Relaxed structures from a DFT study of Se on O's site in ZnInGaO4 (R3m)

They can include metastable forms and reference structures, such as a clean host or a free molecule. Learned potentials proposed many of the starting structures, and made any amorphous part.

A periodic cell (Ga9In9O35SeZn9, charge +5, atomic moments summing to 0.8 μB), relaxed in r2SCAN:
63
Lattice="-4.966 -8.6013 0 4.966 -8.6013 0 -1.6553 -4.7785 8.5883" pbc="T T T"
Se 1.337 -13.75 0.008
Zn 1.646 -8.526 0.033
Zn 3.097 -5.617 0.003
Zn -1.415 -2.728 0.006
Zn 4.901 -8.656 0.167
O 0.187 -15.009 0.35
Zn -1.447 -8.71 0.258
O -3.272 -9.52 0.534
O -1.783 -6.745 0.491
O -1.754 -12.335 0.565
O 0.136 -9.64 0.609
O 3.263 -9.522 0.59
O 1.528 -6.638 0.559
O 0.042 -3.83 0.574
O -0.004 -17.052 2.346
O -1.624 -14.345 2.324
O 1.61 -14.183 2.397
O 0.111 -11.543 2.353
O 3.196 -11.488 2.361
Ga -1.625 -12.416 2.492
Ga -3.308 -9.496 2.513
Ga 3.278 -9.507 2.548
O -1.614 -8.578 2.476
Ga -1.714 -6.654 2.534
Ga 1.622 -6.647 2.509
Ga -0.033 -3.792 2.519
Ga 0.059 -9.595 2.586
O 1.651 -8.556 2.572
O -0.077 -5.701 2.581
Ga -0.005 -15.188 2.692
O -3.313 -11.425 2.662
Ga 1.653 -12.381 2.907
O -3.258 -15.195 4.448
O -1.513 -12.455 4.415
O -1.596 -18.14 4.469
O 0.031 -15.182 4.546
O -5.065 -12.285 4.505
O -0.024 -9.605 4.488
O -3.388 -9.428 4.455
O -1.8 -6.617 4.497
O 1.646 -12.422 4.718
In -3.201 -11.436 5.166
In -0.026 -5.717 5.367
In -0.017 -17.083 5.508
In -1.681 -8.561 5.546
In 1.619 -8.536 5.48
In -1.663 -14.271 5.612
In 3.228 -11.356 5.593
In -0.039 -11.415 5.723
In 1.649 -14.303 5.759
O -0.037 -7.563 6.527
O -1.676 -16.222 6.592
O -3.37 -13.242 6.573
O -1.798 -10.487 6.551
O -0.03 -13.344 6.69
O 1.636 -10.39 6.657
O -3.367 -7.644 6.714
O -1.463 -4.595 6.779
O -5.049 -10.356 6.864
Zn -4.747 -12.338 7.587
Zn -1.878 -16.166 8.491
Zn -1.79 -10.511 8.52
Zn -0.041 -7.592 8.475

A periodic cell (Ga9In9O35SeZn9, charge +1, atomic moments summing to 0.8 μB), relaxed in r2SCAN:
63
Lattice="-4.966 -8.6013 0 4.966 -8.6013 0 -1.6553 -4.7785 8.5883" pbc="T T T"
Zn 1.66 -8.606 0.012
Se 1.642 -12.519 0.283
O 1.668 -6.691 0.54
O -0.027 -15.359 0.564
O -1.72 -12.427 0.58
O -3.3 -9.555 0.556
O -0.02 -9.531 0.572
O 3.334 -9.541 0.575
O -1.63 -6.746 0.554
O 0.058 -3.822 0.582
O 0.015 -17.199 2.534
Ga 0.01 -15.283 2.525
O -1.64 -14.328 2.505
O 1.664 -14.272 2.505
O -3.305 -11.458 2.549
Ga -3.301 -9.552 2.528
Ga 3.323 -9.546 2.546
O -1.652 -8.59 2.537
O 1.659 -8.609 2.484
Ga -1.647 -6.677 2.521
Ga 1.664 -6.69 2.504
O 0.006 -5.74 2.468
Ga 0.007 -3.828 2.541
Ga -1.657 -12.416 2.551
O 3.311 -11.46 2.601
O -0.02 -11.444 2.567
Ga -0.004 -9.546 2.551
Ga 1.633 -12.359 2.738
O -1.651 -18.134 4.485
O -3.305 -15.295 4.451
O 0.025 -15.285 4.47
O -4.959 -12.472 4.46
O -1.62 -12.427 4.493
O -3.296 -9.55 4.471
O 0.02 -9.563 4.49
O -1.654 -6.661 4.455
O 1.626 -12.41 4.591
In 0.024 -17.211 5.519
In -1.646 -14.327 5.507
In -3.285 -11.483 5.478
In 3.315 -11.472 5.514
In -1.634 -8.6 5.498
In 1.651 -8.6 5.527
In 0.011 -5.745 5.543
In 1.661 -14.33 5.565
In -0.014 -11.445 5.652
O -4.95 -10.594 6.491
O -3.261 -7.624 6.545
O -1.663 -16.223 6.57
O -3.299 -13.384 6.594
O -0.006 -13.4 6.636
O -1.683 -10.493 6.624
O 1.688 -10.49 6.63
O 0.003 -7.641 6.604
O -1.641 -4.778 6.611
Zn -4.971 -10.986 8.374
Zn -1.991 -16.074 8.471
Zn -3.307 -13.402 8.544
Zn -3.013 -7.498 8.466
Zn -3.299 -19.112 8.587
Zn -1.648 -10.509 8.585
Zn -0.006 -7.629 8.563
Zn -1.654 -4.814 8.564
